Relaxed structures: Ta3CN2

Films of Ta3CN2 with (010) faces were cut to different thicknesses. Each has the bulk's composition, and bare surfaces. Indices refer to the conventional cell of the ordered crystal (Amm2). On the hexagonal axes of the simpler crystal in which C and N aren't told apart, (010) is of the type {10-10}. The in-plane lattice was held at the bulk's, and all atoms relaxed.

Ta3CN2 (Amm2), relaxed in r2SCAN (VASP):
{"group": "Amm2", "cell": {"a": 5.859, "b": 9.057, "c": 5.281}, "sites": [["C", "4e", 0.5, 0.196, 0.1983], ["N", "2a", 0, 0, 0.6125], ["N", "2b", 0.5, 0, 0.6077], ["N", "4d", 0, 0.1947, 0.1944], ["Ta", "2a", 0, 0, 0.9994], ["Ta", "2b", 0.5, 0, 0.9938], ["Ta", "8f", 0.2538, 0.1672, 0.5003]]}

The (010) surface of Ta3CN2 (Amm2), 4.5 Å film, relaxed in r2SCAN (VASP):
12
Lattice="5.2809 0 0 0 5.8589 0 0 0 16.5477" pbc="T T F"
C 1.566 2.929 6.508
N 1.484 0 6.594
Ta 0.194 1.489 6.911
Ta 0.194 4.37 6.911
Ta 2.532 0 8.274
N 4.53 0 8.274
Ta 2.578 2.929 8.274
N 4.608 2.929 8.274
Ta 0.194 1.489 9.637
Ta 0.194 4.37 9.637
N 1.484 0 9.954
C 1.566 2.929 10.04

The (010) surface of Ta3CN2 (Amm2), 9.0 Å film, relaxed in r2SCAN (VASP):
24
Lattice="5.2809 0 0 0 5.8589 0 0 0 21.0495" pbc="T T F"
C 1.616 2.929 6.463
N 1.551 0 6.563
Ta 0.315 1.486 6.875
Ta 0.315 4.373 6.875
N 4.617 0 8.21
N 4.644 2.929 8.186
Ta 2.585 0 8.306
Ta 2.599 2.929 8.322
Ta 5.201 1.483 9.762
Ta 5.201 4.376 9.762
N 1.539 0 10.049
C 1.501 2.929 10.079
N 4.179 0 11.001
C 4.141 2.929 10.97
Ta 2.561 1.483 11.288
Ta 2.561 4.376 11.288
Ta 5.226 0 12.744
Ta 5.24 2.929 12.728
N 1.976 0 12.84
N 2.004 2.929 12.864
Ta 2.956 1.486 14.175
Ta 2.956 4.373 14.175
N 4.191 0 14.486
C 4.257 2.929 14.587

The (010) surface of Ta3CN2 (Amm2), 13.5 Å film, relaxed in r2SCAN (VASP):
36
Lattice="5.2809 0 0 0 5.8589 0 0 0 25.5514" pbc="T T F"
C 1.622 2.929 6.424
N 1.566 0 6.557
Ta 0.335 1.487 6.873
Ta 0.335 4.372 6.873
N 4.648 0 8.209
N 4.668 2.929 8.181
Ta 2.618 0 8.284
Ta 2.617 2.929 8.285
Ta 5.228 1.484 9.76
Ta 5.228 4.374 9.76
N 1.574 0 10.019
C 1.545 2.929 10.039
N 4.206 0 11.002
C 4.177 2.929 10.987
Ta 2.595 1.489 11.268
Ta 2.595 4.37 11.268
N 1.994 0 12.776
Ta 5.234 0 12.776
N 2.016 2.929 12.776
Ta 5.257 2.929 12.776
Ta 2.595 1.489 14.283
Ta 2.595 4.37 14.283
N 4.206 0 14.549
C 4.177 2.929 14.564
N 1.574 0 15.532
C 1.545 2.929 15.512
Ta 5.228 1.484 15.791
Ta 5.228 4.374 15.791
Ta 2.618 0 17.267
N 4.648 0 17.342
Ta 2.617 2.929 17.266
N 4.668 2.929 17.37
Ta 0.335 1.487 18.679
Ta 0.335 4.372 18.679
N 1.566 0 18.995
C 1.622 2.929 19.128
